Computed properties of Ti3Hf2W3Si8 (Pmm2)

Ti3Hf2W3Si8 was built from Ti3Hf2Nb3Si8 (Pmm2; itself made from TiSi by substitution) by replacing Nb by W.

PBE: plane-wave DFT (VASP), gave the structure
PET-OMat-S: machine-learned potential, relaxed for itself
r2SCAN: meta-GGA DFT (VASP), at the PBE geometry

Computing times, on virtual CPUs of a shared server
Method | k-points | One run
PBE (VASP) | 9×5×4 | 3.6 min on 4 CPUs
r2SCAN (VASP) | 9×5×4 | 4.8 min on 6 CPUs
PET-OMat-S | n/a | under 1 s on 1 CPU
One run is the wall time to compute the 16-atom cell from scratch, at fixed geometry with those k-points, plus any analysis of its bands, orbitals and charges, which differs between methods.

The cell's proportions changed by 30% as it relaxed. The density of states is a broadened average over interpolated bands, and can be 20% or more from the value at the Fermi level itself.

Orthorhombic, Pmm2 (No. 25), with a = 3.060 Å, b = 8.105 Å, c = 10.119 Å
Si 2g (0, 0.250, 0.3085), 2h (1/2, 0.263, 0.0691), 2g (0, 0.259, 0.8094), 2h (1/2, 0.240, 0.5710)
Ti 1c (1/2, 0, 0.2357), 1c (1/2, 0, 0.7388), 1a (0, 0, 0.4835)
W 1b (0, 1/2, 0.9828), 1d (1/2, 1/2, 0.2355), 1d (1/2, 1/2, 0.7385)
Hf 1a (0, 0, 0.9868), 1b (0, 1/2, 0.4885)

At 0 K, PET-OMat-S finds it unstable, with imaginary vibration in a supercell of 64 atoms (down to 59i cm⁻¹).

Property | Method and value
Formation energy (eV/atom) | PBE gives −0.289, PET-OMat-S gives −0.292
Volume per atom (Å³) | PBE gives 15.68, PET-OMat-S gives 15.70
Bulk modulus (GPa) | PET-OMat-S gives 155
Density of states within 0.4 eV of E_F (states/eV per atom) | PBE gives 0.53, r2SCAN gives 0.46

It has no band gap in PBE, and the states at the Fermi level are mainly Ti d and W d.